Orthorhombic InGa3Al2P6 from first principles

This crystal was built from InGa3Al2N6 (C222; itself made from AlN by substitution) by replacing N by P.

We optimised the atoms and lattice with plane-wave r2SCAN in our DFT code, keeping the symmetry. We then ran the hybrid HSE06 (VASP) on the result.

Computing times, on virtual CPUs of a shared AMD EPYC server
Method | k-points | One run
r2SCAN (our DFT code) | 5×5×5 | 72 s on 1 CPU
r2SCAN+rVV10 (VASP) | 5×5×5 | not given
HSE06 (VASP) | 3×3×3 | not given
Hartree-Fock (our DFT code) | 3×3×3 | 3.2 min on 1 CPU
One run is the wall time to compute the 12-atom cell from scratch, at fixed geometry with those k-points, plus any analysis of its bands, orbitals and charges, which differs between methods. Semilocal runs correct the energies, forces and stresses of Hartree-Fock (our DFT code) for a coarse k-mesh, and a single run's time leaves them out.

The formation energy's elemental references include orthorhombic P. For the thermal conductivity, force constants were fitted to randomly displaced supercells, with k-meshes of their own, for the phonons' Boltzmann equation with three-phonon, four-phonon and isotope scattering. The crystal is perfect, ordered and at its 0 K volume, and conduction and scattering by electrons are left out. With r2SCAN or PBEsol, half of about 90 measured crystals came within a fifth and nine in ten within a factor of 2, not counting the softest and most anharmonic, for which no value is given. A random alloy can conduct several times less than an ordered one, and tens of times less if its masses differ widely. A learned potential lacks long-range dipole forces, and is typically 10 to 25% from DFT.

The crystal is orthorhombic (C222). Its primitive cell in POSCAR format:
InGa3Al2P6
1.0
2.7724 -8.2927 0
2.7724 8.2927 0
0 0 5.5308
P Al Ga In
6 2 3 1
Direct
0 0.5 0.2549
0.5 0 0.7451
0.6737 0.8494 0.2369
0.8494 0.6737 0.7631
0.1506 0.3263 0.7631
0.3263 0.1506 0.2369
0.6694 0.3306 0
0.3306 0.6694 0
0.1677 0.8323 0.5
0.8323 0.1677 0.5
0 0 0
0.5 0.5 0.5

Property | Method and value
Band gap (eV) | r2SCAN gives 1.88, HSE06 gives 2.28
Formation energy (eV/atom) | r2SCAN gives −0.562
Volume per atom (Å³) | r2SCAN gives 21.19
Mean lattice thermal conductivity at 300 K (W/(m K)) | r2SCAN gives 32.8

In r2SCAN the gap is indirect; the valence edge is mainly P p; the conduction edge is mainly Ga p, Al p and P s. Hartree-Fock typically makes a semiconductor's gap 5.9 eV too wide. Hartree-Fock in our DFT code disagrees on the band gap, giving 7.61 eV. The machine-learned potential PET-OMAD-S+D3(BJ) disagrees on the formation energy, giving −0.374 eV/atom.

At 0 K, r2SCAN finds no imaginary vibration at the zone centre.